Crystal record: Cs8AgAuBr6 (Immm)

Cs8AgAuBr6 was built from Cs4AuBr3 (Cmmm) by replacing 50% of the Au by Ag in an ordered pattern.

VASP relaxed the cell in HSE06, with PBE PAW potentials (Br, Ag, Cs_sv, Au), a 450 eV cutoff, Gaussian smearing of 0.02 eV, 25% exact exchange screened at 0.2 1/Å, and energies, forces and stresses corrected to twice the k-points along each axis by r2SCAN's change. A copy was also relaxed with r2SCAN (VASP) and the machine-learned potential MACE-MPA-0.

Computing times, on virtual CPUs of a shared Intel Xeon server
Method | k-points | One run
HSE06 (VASP) | 2×2×2 | 9 min on 16 CPUs
r2SCAN (VASP) | 3×3×3 | 5.4 min on 8 CPUs
MS-B86bl (VASP) | 3×3×3 | 8.2 min on 4 CPUs
DD-r2SCANH (VASP) | 2×2×2 | 7.4 min on 16 CPUs
MACE-MPA-0 | n/a | under 1 s on 1 CPU
One run is the wall time to compute the 16-atom cell from scratch, at fixed geometry with those k-points, plus any analysis of its bands, orbitals and charges, which differs between methods. One run of DD-r2SCANH (VASP) leaves out the run for its permittivity. Semilocal runs correct the energies, forces and stresses of HSE06 (VASP) for a coarse k-mesh, and a single run's time leaves them out.

The formation energy's elemental references include the Br2 molecule. The HSE06 k-mesh is coarse, which can put its gap about 0.05 eV off.

data_Cs8AgAuBr6
_symmetry_space_group_name_H-M 'Immm'
_symmetry_Int_Tables_number 71
_cell_length_a 10.472
_cell_length_b 10.503
_cell_length_c 14.83
_cell_angle_alpha 90
_cell_angle_beta 90
_cell_angle_gamma 90
loop_
_atom_site_label
_atom_site_fract_x
_atom_site_fract_y
_atom_site_fract_z
Br1 0 0 0
Br2 0.5 0 0
Br3 0.25 0.25 0.25
Cs1 0.253 0.2437 0
Cs2 0.5 0 0.2457
Cs3 0 0 0.2487
Ag1 0 0.5 0
Au1 0 0 0.5

At 0 K, MACE-MPA-0 finds no imaginary vibration at the zone centre.

Property | HSE06 | r2SCAN | MACE-MPA-0
Band gap (eV) | 2.77 | 2.56 | n/a
Formation energy (eV/atom) | −1.489 | −1.602 | −1.471
Volume per atom (Å³) | 50.97 | 49.55 | 50.33
Bulk modulus (GPa) | n/a | n/a | 8

In HSE06 the gap is direct in this ordered cell; the valence edge is mainly Ag s. The hybrid DD-r2SCANH in the program VASP disagrees on the band gap, giving 3.99 eV.